Relaxed structures from a DFT study of C on Se's site in GeSe (Pnma)

They can include metastable forms and reference structures, such as a clean host or a free molecule. Learned potentials proposed many of the starting structures, and made any amorphous part.

A periodic cell (CGe24Se23), relaxed in DD-RSH-CAM:
48
Lattice="0 -3.7969 -9.0978 0 -11.3908 0 -10.9665 0 -4.5489" pbc="T T T"
Ge -9.742 -14.24 -13.106
Ge -9.682 -6.646 -13.106
Se -9.403 -12.31 -11.473
Se -9.304 -4.753 -11.469
Se -9.303 -8.54 -11.419
Ge -6.804 -8.493 -10.851
Ge -6.944 -12.543 -10.781
Ge -6.861 -4.412 -10.749
Ge -1.348 -12.348 -9.652
Ge -1.371 -8.553 -9.652
C -7.438 -2.796 -9.733
Se -7.129 -10.453 -9.196
Se -7.118 -6.565 -9.192
Se -3.818 -12.379 -9.054
Se -3.833 -8.579 -9.032
Se -3.822 -4.778 -9.048
Ge -9.568 -10.392 -8.709
Ge -9.561 -6.655 -8.715
Ge -8.705 -2.818 -8.431
Ge -4.176 -10.492 -7.369
Ge -4.167 -6.686 -7.357
Ge -4.154 -2.886 -7.374
Se -9.209 -12.36 -7.013
Se -9.303 -8.517 -6.961
Se -9.22 -4.685 -7.019
Se -1.717 -10.451 -6.721
Se -1.697 -6.66 -6.726
Se -1.715 -2.861 -6.724
Ge -6.841 -8.507 -6.299
Ge -6.716 -12.285 -6.166
Ge -6.722 -4.722 -6.21
Ge -1.429 -12.336 -5.026
Ge -1.405 -8.547 -5.031
Ge -1.399 -4.761 -5.034
Se -7.248 -10.383 -4.578
Se -7.154 -6.632 -4.58
Se -7.194 -2.835 -4.564
Se -3.91 -12.365 -4.475
Se -3.876 -8.585 -4.491
Se -3.876 -4.787 -4.498
Ge -9.653 -6.625 -4.046
Ge -4.217 -10.475 -2.775
Ge -4.221 -6.7 -2.806
Ge -4.226 -2.901 -2.794
Se -1.698 -10.466 -2.218
Se -1.72 -6.659 -2.229
Se -1.734 -2.871 -2.235
Ge -1.353 -0.98 -0.565

A periodic cell (CGe24Se23, charge -1, net moment 1 μB), relaxed in DD-RSH-CAM:
48
Lattice="0 -3.7969 -9.0978 0 -11.3908 0 -10.9665 0 -4.5489" pbc="T T T"
Ge -9.584 -10.487 -13.067
Ge -10.241 -14.243 -12.706
Se -9.267 -8.512 -11.458
Se -9.326 -12.311 -11.291
Se -9.279 -4.763 -11.325
Ge -6.755 -8.473 -10.912
Ge -6.77 -12.572 -10.817
Ge -6.716 -4.402 -10.82
C -6.989 -2.808 -9.554
Ge -1.431 -12.393 -9.531
Ge -1.293 -8.562 -9.545
Ge -1.495 -4.732 -9.518
Se -7.042 -10.421 -9.261
Se -7.041 -6.554 -9.249
Se -3.989 -12.35 -9.137
Se -4.014 -4.798 -9.12
Se -3.786 -8.58 -9.031
Ge -8.911 -2.814 -8.888
Ge -9.453 -10.414 -8.593
Ge -9.462 -6.626 -8.607
Ge -5.574 -2.835 -8.144
Ge -4.245 -10.524 -7.404
Ge -4.228 -6.654 -7.393
Se -8.992 -12.401 -7.08
Se -9.062 -4.629 -7.071
Se -9.139 -8.505 -6.888
Se -1.735 -10.485 -6.787
Se -1.71 -6.622 -6.787
Se -1.577 -2.859 -6.72
Ge -6.714 -4.721 -6.196
Ge -6.66 -12.236 -6.135
Ge -6.706 -8.558 -6.112
Ge -1.312 -8.546 -5.154
Ge -1.196 -12.341 -5.081
Ge -1.22 -4.741 -5.077
Se -7.098 -2.809 -4.562
Se -3.692 -12.423 -4.497
Se -7.319 -10.418 -4.535
Se -3.75 -8.581 -4.465
Se -7.113 -6.638 -4.472
Se -3.719 -4.788 -4.47
Ge -9.589 -2.782 -4.012
Ge -4.11 -10.539 -2.861
Ge -4.08 -6.692 -2.755
Ge -4.098 -2.908 -2.773
Se -1.668 -10.472 -2.139
Se -1.582 -6.705 -2.117
Se -1.631 -2.857 -2.121

A periodic cell (CGe24Se23, charge -2), relaxed in DD-RSH-CAM:
48
Lattice="0 -3.7969 -9.0978 0 -11.3908 0 -10.9665 0 -4.5489" pbc="T T T"
Ge -9.761 -14.243 -13.006
Se -9.257 -8.517 -11.453
Se -9.347 -12.33 -11.371
Se -9.245 -4.749 -11.406
Ge -6.782 -12.587 -10.784
Ge -6.766 -8.499 -10.833
Ge -6.701 -4.43 -10.759
Ge -1.287 -8.537 -9.56
Ge -1.429 -12.387 -9.458
Ge -1.487 -4.731 -9.47
C -7.026 -2.827 -9.515
Se -7.078 -10.44 -9.184
Se -7.083 -6.596 -9.172
Se -3.972 -12.306 -9.134
Se -4.011 -4.812 -9.105
Se -3.775 -8.56 -9.032
Ge -8.949 -2.84 -8.915
Ge -9.495 -10.435 -8.56
Ge -9.518 -6.624 -8.576
Ge -5.596 -2.837 -8.124
Ge -4.21 -10.497 -7.393
Ge -4.201 -6.649 -7.375
Se -9.065 -12.425 -7.032
Se -9.11 -4.636 -7.039
Se -1.714 -10.478 -6.773
Se -9.217 -8.518 -6.845
Se -1.7 -6.619 -6.76
Se -1.838 -2.852 -6.743
Ge -6.709 -12.265 -6.198
Ge -6.774 -8.509 -6.186
Ge -6.746 -4.735 -6.237
Ge -1.236 -12.429 -5.144
Ge -1.327 -8.546 -5.122
Ge -1.262 -4.648 -5.123
Se -7.069 -2.826 -4.59
Se -7.234 -10.392 -4.52
Se -7.103 -6.627 -4.498
Se -3.724 -12.381 -4.436
Se -3.755 -8.576 -4.411
Se -3.729 -4.796 -4.421
Ge -9.57 -6.68 -3.992
Ge -9.545 -2.809 -4.043
Ge -4.095 -10.522 -2.784
Ge -4.04 -6.684 -2.686
Ge -4.091 -2.896 -2.742
Se -1.655 -10.464 -2.08
Se -1.545 -6.69 -2.104
Se -1.618 -2.836 -2.127
